Relaxed structures: K2ZrWO6

Hydrostatic pressure was applied to K2ZrWO6. The atoms and the lattice relaxed at each pressure.

K2ZrWO6 (P4/mmm), relaxed in r2SCAN (VASP):
{"group": "P4/mmm", "cell": {"a": 4.034, "c": 8.187}, "sites": [["K", "2h", 0.5, 0.5, 0.2586], ["O", "2e", 0, 0.5, 0.5], ["O", "2f", 0, 0.5, 0], ["O", "2g", 0, 0, 0.2275], ["W", "1a", 0, 0, 0], ["Zr", "1b", 0, 0, 0.5]]}

K2ZrWO6 (P4/mmm), relaxed in PBE (SIESTA):
{"group": "P4/mmm", "cell": {"a": 4.063, "c": 8.252}, "sites": [["K", "2h", 0.5, 0.5, 0.2563], ["O", "2e", 0, 0.5, 0.5], ["O", "2f", 0, 0.5, 0], ["O", "2g", 0, 0, 0.228], ["W", "1a", 0, 0, 0], ["Zr", "1b", 0, 0, 0.5]]}

K2ZrWO6 (P4/mmm), at 3 GPa, relaxed in r2SCAN (VASP):
{"group": "P4/mmm", "cell": {"a": 4.014, "c": 8.129}, "sites": [["K", "2h", 0.5, 0.5, 0.2588], ["O", "2e", 0, 0.5, 0.5], ["O", "2f", 0, 0.5, 0], ["O", "2g", 0, 0, 0.2285], ["W", "1a", 0, 0, 0], ["Zr", "1b", 0, 0, 0.5]]}

K2ZrWO6 (P4/mmm), at 3 GPa, relaxed in PBEsol (VASP):
{"group": "P4/mmm", "cell": {"a": 4.004, "c": 8.099}, "sites": [["K", "2h", 0.5, 0.5, 0.2581], ["O", "2e", 0, 0.5, 0.5], ["O", "2f", 0, 0.5, 0], ["O", "2g", 0, 0, 0.2299], ["W", "1a", 0, 0, 0], ["Zr", "1b", 0, 0, 0.5]]}

K2ZrWO6 (P4/mmm), at 3 GPa, relaxed in PBE (SIESTA):
{"group": "P4/mmm", "cell": {"a": 4.04, "c": 8.189}, "sites": [["K", "2h", 0.5, 0.5, 0.2568], ["O", "2e", 0, 0.5, 0.5], ["O", "2f", 0, 0.5, 0], ["O", "2g", 0, 0, 0.2291], ["W", "1a", 0, 0, 0], ["Zr", "1b", 0, 0, 0.5]]}

K2ZrWO6 (P4/mmm), at 6 GPa, relaxed in r2SCAN (VASP):
{"group": "P4/mmm", "cell": {"a": 3.994, "c": 8.076}, "sites": [["K", "2h", 0.5, 0.5, 0.259], ["O", "2e", 0, 0.5, 0.5], ["O", "2f", 0, 0.5, 0], ["O", "2g", 0, 0, 0.2294], ["W", "1a", 0, 0, 0], ["Zr", "1b", 0, 0, 0.5]]}

K2ZrWO6 (P4/mmm), at 6 GPa, relaxed in PBEsol (VASP):
{"group": "P4/mmm", "cell": {"a": 3.984, "c": 8.048}, "sites": [["K", "2h", 0.5, 0.5, 0.2582], ["O", "2e", 0, 0.5, 0.5], ["O", "2f", 0, 0.5, 0], ["O", "2g", 0, 0, 0.2308], ["W", "1a", 0, 0, 0], ["Zr", "1b", 0, 0, 0.5]]}

K2ZrWO6 (P4/mmm), at 6 GPa, relaxed in PBE (SIESTA):
{"group": "P4/mmm", "cell": {"a": 4.019, "c": 8.132}, "sites": [["K", "2h", 0.5, 0.5, 0.2568], ["O", "2e", 0, 0.5, 0.5], ["O", "2f", 0, 0.5, 0], ["O", "2g", 0, 0, 0.23], ["W", "1a", 0, 0, 0], ["Zr", "1b", 0, 0, 0.5]]}

K2ZrWO6 (P4/mmm), at 9 GPa, relaxed in r2SCAN (VASP):
{"group": "P4/mmm", "cell": {"a": 3.977, "c": 8.029}, "sites": [["K", "2h", 0.5, 0.5, 0.259], ["O", "2e", 0, 0.5, 0.5], ["O", "2f", 0, 0.5, 0], ["O", "2g", 0, 0, 0.2301], ["W", "1a", 0, 0, 0], ["Zr", "1b", 0, 0, 0.5]]}

K2ZrWO6 (P4/mmm), at 9 GPa, relaxed in PBEsol (VASP):
{"group": "P4/mmm", "cell": {"a": 3.966, "c": 8.002}, "sites": [["K", "2h", 0.5, 0.5, 0.2583], ["O", "2e", 0, 0.5, 0.5], ["O", "2f", 0, 0.5, 0], ["O", "2g", 0, 0, 0.2315], ["W", "1a", 0, 0, 0], ["Zr", "1b", 0, 0, 0.5]]}

K2ZrWO6 (P4/mmm), at 9 GPa, relaxed in PBE (SIESTA):
{"group": "P4/mmm", "cell": {"a": 4.0, "c": 8.08}, "sites": [["K", "2h", 0.5, 0.5, 0.2568], ["O", "2e", 0, 0.5, 0.5], ["O", "2f", 0, 0.5, 0], ["O", "2g", 0, 0, 0.2308], ["W", "1a", 0, 0, 0], ["Zr", "1b", 0, 0, 0.5]]}

K2ZrWO6 (P4/mmm), at 12 GPa, relaxed in r2SCAN (VASP):
{"group": "P4/mmm", "cell": {"a": 3.96, "c": 7.986}, "sites": [["K", "2h", 0.5, 0.5, 0.2591], ["O", "2e", 0, 0.5, 0.5], ["O", "2f", 0, 0.5, 0], ["O", "2g", 0, 0, 0.2308], ["W", "1a", 0, 0, 0], ["Zr", "1b", 0, 0, 0.5]]}

K2ZrWO6 (P4/mmm), at 12 GPa, relaxed in PBEsol (VASP):
{"group": "P4/mmm", "cell": {"a": 3.949, "c": 7.959}, "sites": [["K", "2h", 0.5, 0.5, 0.2584], ["O", "2e", 0, 0.5, 0.5], ["O", "2f", 0, 0.5, 0], ["O", "2g", 0, 0, 0.2321], ["W", "1a", 0, 0, 0], ["Zr", "1b", 0, 0, 0.5]]}

K2ZrWO6 (P4/mmm), at 12 GPa, relaxed in PBE (SIESTA):
{"group": "P4/mmm", "cell": {"a": 3.981, "c": 8.034}, "sites": [["K", "2h", 0.5, 0.5, 0.2568], ["O", "2e", 0, 0.5, 0.5], ["O", "2f", 0, 0.5, 0], ["O", "2g", 0, 0, 0.2315], ["W", "1a", 0, 0, 0], ["Zr", "1b", 0, 0, 0.5]]}
